Relaxed structures: InGa2Al3As6

In InGa2Al3As6, one As atom in 12 (site 4 of 6) was replaced by C, Si or Sb. All runs used one cell of 24 atoms, in which the atoms and the lattice relaxed.

InGa2Al3As6 (P1), relaxed in PBE (GPAW):
24
Lattice="-2.3753 -4.113 6.7193 2.3751 -4.1128 -6.7193 10.6839 2.0568 -0.0016" pbc="T T T"
Al 2.392 -4.112 -6.692
As 4.748 -4.113 -5.861
Al 4.716 -4.112 -3.36
Ga 1.224 -2.056 -3.368
In 8.318 -2.057 -3.36
As 3.569 -2.056 -2.543
As 10.798 -2.056 -2.466
As 6.999 -4.113 -2.447
Ga 3.542 -6.169 -0.025
Al 0.017 -4.113 0.028
Al 7.118 -4.113 0.001
Ga 3.543 -2.056 -0.025
Al 7.118 0 0.001
As 5.936 -6.169 0.733
As 5.936 -2.057 0.733
As 9.493 -4.112 0.822
As 9.493 0.001 0.822
As 2.373 -4.113 0.858
Al 2.34 -4.112 3.36
Ga -1.151 -2.056 3.351
In 5.943 -2.057 3.359
As 1.194 -2.056 4.177
As 4.624 -4.113 4.273
As 8.423 -2.056 4.254

C substituting for As (site 4 of 6) in InGa2Al3As6 (P1), 1 in 12, relaxed in PBE (GPAW):
24
Lattice="-2.3384 -4.0424 6.598 2.3287 -3.999 -6.5749 10.5901 2.0227 0.0248" pbc="T T T"
Al 12.872 -1.981 -6.537
As 4.653 -3.996 -5.737
Al 4.689 -3.992 -3.267
Ga 11.643 -3.707 -3.131
In 8.633 -1.981 -3.142
Ga 11.628 -0.277 -3.14
As 3.476 -5.982 -2.454
As 3.432 -2.026 -2.488
As 6.98 -3.915 -2.386
C 10.708 -1.988 -2.351
Al 10.603 -1.996 -0.312
Ga 3.522 -6.021 0.038
Ga 3.513 -2.018 -0.007
Al 7.099 0.02 0.012
Al 7.11 -4.04 0.052
As 5.878 -2.004 0.738
As 5.89 -6.024 0.829
As 2.268 -4.014 0.785
As 9.429 -3.968 0.879
As 9.424 -0.026 0.856
Al 2.228 -4.044 3.26
In 5.932 -2.037 3.359
As 4.555 -4.107 4.163
As 8.399 -2.009 4.183

Si substituting for As (site 4 of 6) in InGa2Al3As6 (P1), 1 in 12, relaxed in PBE (GPAW):
24
Lattice="-2.3831 -4.1125 6.7283 2.3697 -4.0668 -6.7051 10.7296 2.0623 0.0056" pbc="T T T"
Al 2.379 -4.067 -6.685
As 4.742 -4.06 -5.853
Ga 1.197 -6.076 -3.334
Al 4.716 -4.076 -3.349
Ga 1.208 -2.104 -3.346
In 8.438 -2.035 -3.327
As 3.568 -2.018 -2.539
As 7.002 -4.049 -2.439
Si 10.82 -2.009 -2.43
Ga 3.546 -6.129 -0.011
Al 0.021 -4.101 0.03
Al 7.145 -4.089 0.018
Ga 3.556 -2.04 -0.02
Al 7.154 0.012 0.011
As 5.952 -2.034 0.747
As 5.929 -6.124 0.762
As 9.527 0.014 0.838
As 2.376 -4.082 0.876
As 9.518 -4.068 0.854
Al 2.358 -4.1 3.373
In 5.985 -2.046 3.379
As 1.185 -2.054 4.175
As 4.639 -4.101 4.283
As 8.465 -2.039 4.257

Sb substituting for As (site 4 of 6) in InGa2Al3As6 (P1), 1 in 12, relaxed in PBE (GPAW):
24
Lattice="-2.3912 -4.1404 6.7679 2.391 -4.1399 -6.7677 10.7427 2.0703 -0.0062" pbc="T T T"
Al 2.421 -4.139 -6.741
As 4.781 -4.138 -5.904
Al 4.725 -4.15 -3.387
In 8.232 -2.077 -3.436
As 3.621 -2.053 -2.563
As 7.009 -4.167 -2.465
Sb 10.837 -2.069 -2.49
Ga 3.552 -6.211 -0.049
Al 7.153 -4.135 -0.003
Ga 3.56 -2.069 -0.03
Al 7.16 -0.004 0.006
Al 0.025 -4.139 0.145
As 5.951 -6.211 0.706
As 5.968 -2.069 0.736
As 9.546 -4.143 0.823
As 9.548 0.005 0.824
As 2.413 -4.141 0.895
Ga -1.11 -6.142 3.345
Ga -1.126 -2.139 3.34
Al 2.387 -4.128 3.404
In 5.988 -2.066 3.375
As 1.201 -2.085 4.193
As 4.657 -4.116 4.318
As 8.475 -2.071 4.279
